Relaxed structures: Si5C

One point defect at a time was put into Si5C: C vacancy; Si interstitial; He interstitial. The perfect cell has 24 atoms. Its lattice was held, and the atoms relaxed.

A neutral C vacancy in Si5C (P2/m), 24-atom cell, relaxed in r2SCAN (VASP):
23
Lattice="0 -7.1444 0 6.271 -3.5722 0.0397 0.0561 3.5722 8.8412" pbc="T T T"
Si 5.229 -3.572 0.298
Si 2.32 -5.329 0.507
Si 2.32 -1.816 0.507
Si 5.527 -7.144 0.698
Si 4.984 -3.572 2.673
Si 2.282 -5.139 2.82
Si 2.282 -2.006 2.82
Si 6.121 -8.592 3.052
Si 6.121 -5.697 3.052
Si 3.322 -7.144 3.628
C 3.19 -3.572 3.593
C 3.246 -3.572 5.242
Si 0.104 -1.846 5.328
Si 0.104 1.846 5.328
C 3.264 0 5.53
Si 4.112 -5.31 6.035
Si 4.112 -1.834 6.035
Si 1.374 0 6.014
Si 1.442 -3.572 6.126
Si 4.395 -5.199 8.366
Si 4.395 -1.945 8.366
Si 1.299 0 8.377
Si 1.254 -3.572 8.536

A neutral C vacancy in Si5C (P2/m), 24-atom cell, relaxed in PBEsol (VASP) (doubtful: a reported test of magnetic order or of stability may not show what is said of it):
23
Lattice="0 -7.1162 0 6.2441 -3.5581 0.0412 0.0581 3.5581 8.8187" pbc="T T T"
Si 5.168 -3.558 0.308
Si 2.318 -5.293 0.532
Si 2.318 -1.823 0.532
Si 5.536 -7.116 0.777
Si 4.91 -3.558 2.688
Si 2.244 -5.122 2.854
Si 2.244 -1.994 2.854
Si 6.009 -8.51 3.008
Si 6.009 -5.723 3.008
Si 3.417 -7.116 3.584
C 3.144 -3.558 3.625
C 3.245 -3.558 5.227
Si 0.127 -1.842 5.288
Si 0.127 1.842 5.288
C 3.304 0 5.503
Si 1.415 0 5.947
Si 4.103 -5.283 6.004
Si 4.103 -1.833 6.004
Si 1.463 -3.558 6.131
Si 4.388 -5.135 8.332
Si 4.388 -1.981 8.332
Si 1.293 0 8.317
Si 1.239 -3.558 8.541

A neutral Si interstitial in Si5C (P2/m), 24-atom cell, relaxed in r2SCAN (VASP):
25
Lattice="0 -7.1444 0 6.271 -3.5722 0.0397 0.0561 3.5722 8.8412" pbc="T T T"
Si 5.226 -3.537 0.292
Si 5.113 -7.211 0.378
Si 2.117 -1.828 0.647
Si 2.337 -5.375 0.659
Si 5.169 -3.532 2.583
Si 4.933 -7.187 2.779
Si 2.391 -1.695 2.934
Si 2.394 -5.617 2.97
Si 0.153 -5.332 3.217
Si 0.024 -1.832 3.326
C 3.061 -7.239 3.715
C 3.738 -2.86 3.658
Si 2.921 -4.167 4.763
C 4.296 -2.627 5.005
C 2.887 -0.103 5.319
Si 5.976 -1.913 5.496
Si 6.132 -5.402 5.626
Si 3.914 -5.788 6.034
Si 1.267 -3.473 6.25
Si 3.222 -1.778 6.197
Si 1.119 0.021 6.22
Si 4.299 -1.782 8.236
Si 4.07 -5.402 8.289
Si 1.229 -3.556 8.583
Si 1.137 -0.088 8.633

A neutral Si interstitial in Si5C (P2/m), 24-atom cell, relaxed in PBEsol (VASP) (doubtful: a reported test of magnetic order or of stability may not show what is said of it):
25
Lattice="0 -7.1162 0 6.2441 -3.5581 0.0412 0.0581 3.5581 8.8187" pbc="T T T"
Si 5.214 -3.435 0.282
Si 5.102 -7.207 0.388
Si 2.533 -5.351 0.622
Si 2.015 -1.829 0.673
Si 5.135 -3.539 2.57
Si 4.877 -7.182 2.789
Si 2.421 -5.599 2.936
Si 2.364 -1.7 2.941
Si 0.168 -5.313 3.213
Si 6.253 -5.408 3.376
C 3.722 -2.849 3.645
C 3.042 -7.22 3.723
Si 2.869 -4.152 4.755
C 4.249 -2.624 4.99
C 2.872 -0.11 5.282
Si 5.915 -1.885 5.526
Si 6.086 -5.347 5.645
Si 3.875 -5.778 6.02
Si 1.196 -3.497 6.245
Si 3.135 -1.791 6.2
Si 1.133 0.05 6.211
Si 4.495 -1.757 8.09
Si 3.957 -5.345 8.264
Si 1.263 -3.474 8.585
Si 1.166 -0.167 8.614

A neutral He interstitial in Si5C (P2/m), 24-atom cell, relaxed in r2SCAN (VASP):
25
Lattice="0 -7.1444 0 6.271 -3.5722 0.0397 0.0561 3.5722 8.8412" pbc="T T T"
Si 5.088 -7.144 0.385
Si 5.173 -3.572 0.351
Si 2.166 -5.337 0.618
Si 2.166 -1.808 0.618
Si 4.917 -7.144 2.73
Si 4.943 -3.572 2.724
Si 2.334 -5.353 2.92
Si 2.334 -1.792 2.92
Si 6.275 -8.922 3.305
Si 6.275 -5.367 3.305
C 3.133 -7.144 3.629
C 3.154 -3.572 3.63
C 3.225 -3.572 5.249
C 3.179 0 5.257
Si 0.093 -1.835 5.528
Si 0.093 1.835 5.528
Si 4.015 -5.417 5.95
Si 4.015 -1.727 5.95
Si 1.386 0 6.142
Si 1.457 -3.572 6.164
He 5.24 -3.572 6.816
Si 4.126 -5.387 8.276
Si 4.126 -1.757 8.276
Si 1.188 -3.572 8.544
Si 1.111 0 8.549

A neutral He interstitial in Si5C (P2/m), 24-atom cell, relaxed in PBEsol (VASP):
25
Lattice="0 -7.1162 0 6.2441 -3.5581 0.0412 0.0581 3.5581 8.8187" pbc="T T T"
Si 5.153 -3.558 0.349
Si 5.031 -7.116 0.38
Si 2.167 -5.3 0.655
Si 2.167 -1.816 0.655
Si 4.859 -7.116 2.718
Si 4.896 -3.558 2.715
Si 2.352 -5.326 2.953
Si 2.352 -1.79 2.953
Si 6.25 -8.882 3.281
Si 6.25 -5.351 3.281
C 3.104 -7.116 3.637
C 3.135 -3.558 3.643
C 3.237 -3.558 5.227
C 3.172 0 5.227
Si 0.1 -1.841 5.517
Si 0.1 1.841 5.517
Si 3.982 -5.392 5.898
Si 3.982 -1.724 5.898
Si 1.401 0 6.128
Si 1.499 -3.558 6.167
He 5.226 -3.558 6.79
Si 4.091 -5.377 8.218
Si 4.091 -1.739 8.218
Si 1.206 -3.558 8.539
Si 1.09 0 8.529
